Relaxed structures: Al4PAs2Sb

A uniaxial stress strained Al4PAs2Sb along [100]. Positive strain is tensile. Indices refer to the conventional cell of the ordered crystal (Pmm2). On the tetragonal axes of the simpler crystal in which P and Sb aren't told apart, [100] is of the type <100>. The atoms and the rest of the lattice relaxed, so that the only stress is the imposed one.

Al4PAs2Sb (Pmm2), +0.8% uniaxial strain along [100], relaxed in PBEsol (VASP):
{"group": "Pmm2", "cell": {"a": 4.097, "b": 8.148, "c": 5.699}, "sites": [["Al", "1c", 0.5, 0, 0.7834], ["Al", "1d", 0.5, 0.5, 0.7283], ["Al", "2g", 0, 0.2713, 0.2443], ["As", "2h", 0.5, 0.2629, 0.9999], ["P", "1b", 0, 0.5, 0.5015], ["Sb", "1a", 0, 0, 0.4985]]}

Al4PAs2Sb (Pmm2), +1.6% uniaxial strain along [100], relaxed in PBEsol (VASP):
{"group": "Pmm2", "cell": {"a": 4.13, "b": 8.147, "c": 5.676}, "sites": [["Al", "1c", 0.5, 0, 0.7827], ["Al", "1d", 0.5, 0.5, 0.7277], ["Al", "2g", 0, 0.2714, 0.2437], ["As", "2h", 0.5, 0.2629, 0.0006], ["P", "1b", 0, 0.5, 0.5021], ["Sb", "1a", 0, 0, 0.4991]]}

Al4PAs2Sb (Pmm2), +2.4% uniaxial strain along [100], relaxed in PBEsol (VASP):
{"group": "Pmm2", "cell": {"a": 4.163, "b": 8.146, "c": 5.651}, "sites": [["Al", "1c", 0.5, 0, 0.782], ["Al", "1d", 0.5, 0.5, 0.7271], ["Al", "2g", 0, 0.2715, 0.243], ["As", "2h", 0.5, 0.2629, 0.0012], ["P", "1b", 0, 0.5, 0.5027], ["Sb", "1a", 0, 0, 0.4997]]}

Al4PAs2Sb (Pmm2), +2.4% uniaxial strain along [100], other dimensions held, relaxed in PBEsol (VASP):
{"group": "Pmm2", "cell": {"a": 4.163, "b": 8.149, "c": 5.723}, "sites": [["Al", "1c", 0.5, 0, 0.7816], ["Al", "1d", 0.5, 0.5, 0.7276], ["Al", "2g", 0, 0.2713, 0.2433], ["As", "2h", 0.5, 0.2628, 0.0011], ["P", "1b", 0, 0.5, 0.5021], ["Sb", "1a", 0, 0, 0.5]]}
